Crystal record: SnPb4Ge5 (I-4)

This crystal was built from SnSi4Ge5 (I-4; itself made from SiGe by substitution) by replacing Si by Pb.

We optimised the atoms and lattice with plane-wave r2SCAN in VASP, keeping the symmetry. For comparison we relaxed it with PBEsol (VASP) and the machine-learned potential PET-OMAD-S.

Computing times, on virtual CPUs of a shared Intel Xeon server
Method | k-points | One run
r2SCAN (VASP) | 6×6×6 | not given
r2SCAN (GPAW) | 6×6×6 | 19 min on 8 CPUs
PBEsol (VASP) | 6×6×6 | not given
rSCAN (VASP) | 6×6×6 | not given
PET-OMAD-S | n/a | under 1 s on 1 CPU
One run is the wall time to compute the 10-atom cell from scratch, at fixed geometry with those k-points, plus any analysis of its bands, orbitals and charges, which differs between methods.

The density of states is a broadened average over interpolated bands, and can be 20% or more from the value at the Fermi level itself.

The crystal is tetragonal (I-4). Its primitive cell in fractional coordinates:
a, b, c = 7.714, 7.714, 7.714 Å; α, β, γ = 99.61°, 99.61°, 131.76°
Pb 0.2018 0.6003 0.8017
Pb 0.5999 0.7982 0.3985
Pb 0.3997 0.2014 0.6015
Pb 0.7986 0.4001 0.1983
Ge 0.6591 0.9531 0.0987
Ge 0.0469 0.1456 0.706
Ge 0.4396 0.3409 0.294
Ge 0.8544 0.5604 0.9013
Ge 0.25 0.75 0.5
Sn 0 0 0

At 0 K, PET-OMAD-S finds no imaginary vibration in a supercell of 80 atoms. In r2SCAN it is unstable against its elements.

Property | r2SCAN | PBEsol | PET-OMAD-S
Formation energy (eV/atom) | 0.189 | 0.236 | 0.224
Volume per atom (Å³) | 31.24 | 30.94 | 31.04
Bulk modulus (GPa) | n/a | n/a | 43
Density of states at E_F (states/eV per atom) | 0.10 | 0.14 | n/a

It has no band gap in r2SCAN, and the states at the Fermi level are mainly Ge p and Pb p.